Hexagonal Ti6SeS5 from first principles

The starting structure is that of TiS (P6_3/mmc), with 1/6 of the S replaced by Se in one ordered arrangement.

Method
The geometry is from PBEsol (VASP, 450 eV cutoff) under symmetry constraints. Values from the machine-learned potential PET-OMat-S follow a separate relaxation.

Computing times, on virtual CPUs of a shared server
Method | k-points | One run
PBEsol (VASP) | 11×11×2 | 4 min on 1 CPU
r2SCAN+rVV10 (VASP) | 11×11×2 | 19 min on 2 CPUs
PET-OMat-S | n/a | under 1 s on 1 CPU
One run is the wall time to compute the 12-atom cell from scratch, at fixed geometry with those k-points, plus any analysis of its bands, orbitals and charges, which differs between methods.

The density of states is a broadened average over interpolated bands, and can be 20% or more from the value at the Fermi level itself. The formation energy's elemental references include the S8 molecule.

Structure
The crystal is hexagonal (P-6m2). Its primitive cell in extended XYZ format, in Å:
12
Lattice="-3.231 0 0 1.6155 -2.7981 0 0 0 19.4228" pbc="T T T"
S 0 0 16.232
S 0 -1.865 0
S 0 0 3.191
S 0 -1.865 6.385
S 0 -1.865 13.038
Ti -1.616 -0.933 14.635
Ti -1.616 -0.933 17.83
Ti -1.616 -0.933 1.593
Ti -1.616 -0.933 4.788
Ti -1.616 -0.933 7.958
Ti -1.616 -0.933 11.465
Se 0 0 9.711

Properties
Property | PBEsol | PET-OMat-S
Formation energy (eV/atom) | −1.520 | −1.386
Volume per atom (Å³) | 14.63 | 15.17
Bulk modulus (GPa) | n/a | 133
Density of states within 0.4 eV of E_F (states/eV per atom) | 0.57 | n/a

It has no band gap in PBEsol, and the states at the Fermi level are mainly Ti d. The tight-binding model GFN1-xTB has no result, as it relaxes the parent to another structure.

Stability
At 0 K, PET-OMat-S finds no imaginary vibration in a supercell of 48 atoms.